Computed properties of ScB5N6 (P-62m)

ScB5N6 was derived from AlB5N6 (P-62m; itself made from BN by substitution) by replacing Al by Sc.

The geometry is from PBE+D3(BJ) (VASP, 520 eV cutoff) under symmetry constraints. Single-point runs followed with the hybrid HSE06 (VASP). Values from the machine-learned potential PET-OMat-S+D3(BJ) follow a separate relaxation.

Computing times, on virtual CPUs of a shared server
Method | k-points | One run
PBE+D3(BJ) (VASP) | 6×6×4 | 73 s on 1 CPU
r2SCAN (VASP) | 6×6×4 | 4.8 min on 1 CPU
HSE06 (VASP) | 3×3×2 | 2.6 min on 2 CPUs
PET-OMat-S+D3(BJ) | n/a | under 1 s on 1 CPU
One run is the wall time to compute the 12-atom cell from scratch, at fixed geometry with those k-points, plus any analysis of its bands, orbitals and charges, which differs between methods.

A machine-learned potential finds that this structure, once disturbed, distorts and gains at least 10 meV per atom.

The crystal is hexagonal (P-62m). Its primitive cell in POSCAR format:
ScB5N6
1.0
4.6244 0 0
-2.3122 4.0048 0
0 0 6.1151
B N Sc
5 6 1
Direct
0.3333 0.6667 0
0.6657 0 0.5
0.6667 0.3333 0
0 0.6657 0.5
0.3343 0.3343 0.5
0.578 0 0
0.6688 0.6688 0.5
0 0.578 0
0 0.3312 0.5
0.422 0.422 0
0.3312 0 0.5
0 0 0

Sc has 3 N at 1.95 Å; B has 3 N at 1.38 to 1.55 Å.

At 0 K, PET-OMat-S+D3(BJ) finds it unstable, with imaginary vibration at the zone centre (down to 338i cm⁻¹).

Method | Band gap (eV) | Formation energy (eV/atom) | Volume per atom (Å³) | Harmonic-mean electron mass (m_e)
PBE+D3(BJ) | 2.39 | −0.996 | 9.44 | 0.652
HSE06 | 3.76 | n/a | n/a | n/a
PET-OMat-S+D3(BJ) | n/a | −1.050 | 9.34 | n/a

In PBE+D3(BJ) the gap is indirect; the valence edge is mainly N p; the conduction edge is mainly B p and Sc d. The tight-binding model GFN1-xTB has no result, as it failed a test of convergence.